Relaxed structures: HgI2

In a sheet of HgI2, every I atom was replaced by Cl or Br. Each began in the structure of HgI2, and the atoms and the in-plane lattice relaxed within its symmetry.

A sheet of HgI2, relaxed in r2SCAN (VASP):
3
Lattice="4.4276 0 0 0 4.4276 0 0 0 16.5613" pbc="T T F"
I 0 2.214 6.508
Hg 2.214 2.214 8.281
I 2.214 0 10.053

A sheet of HgI2, relaxed in PBE (Quantum ESPRESSO):
3
Lattice="4.4943 0 0 0 4.4943 0 0 0 16.5613" pbc="T T F"
I 0 2.247 6.512
Hg 2.247 2.247 8.281
I 2.247 0 10.049

A sheet of HgCl2, unstable to distortion according to a learned potential, relaxed in r2SCAN (VASP):
3
Lattice="4.0046 0 0 0 4.0046 0 0 0 16.1424" pbc="T T F"
Cl 0 2.002 6.527
Hg 2.002 2.002 8.071
Cl 2.002 0 9.616

A sheet of HgCl2, unstable to distortion according to a learned potential, relaxed in PBE (Quantum ESPRESSO):
3
Lattice="4.1108 0 0 0 4.1108 0 0 0 16.1424" pbc="T T F"
Cl 0 2.055 6.565
Hg 2.055 2.055 8.071
Cl 2.055 0 9.577

A sheet of HgBr2, relaxed in r2SCAN (VASP):
3
Lattice="4.1501 0 0 0 4.1501 0 0 0 16.3349" pbc="T T F"
Br 0 2.075 6.504
Hg 2.075 2.075 8.167
Br 2.075 0 9.831

A sheet of HgBr2, relaxed in PBE (Quantum ESPRESSO):
3
Lattice="4.2385 0 0 0 4.2385 0 0 0 16.3349" pbc="T T F"
Br 0 2.119 6.525
Hg 2.119 2.119 8.167
Br 2.119 0 9.81
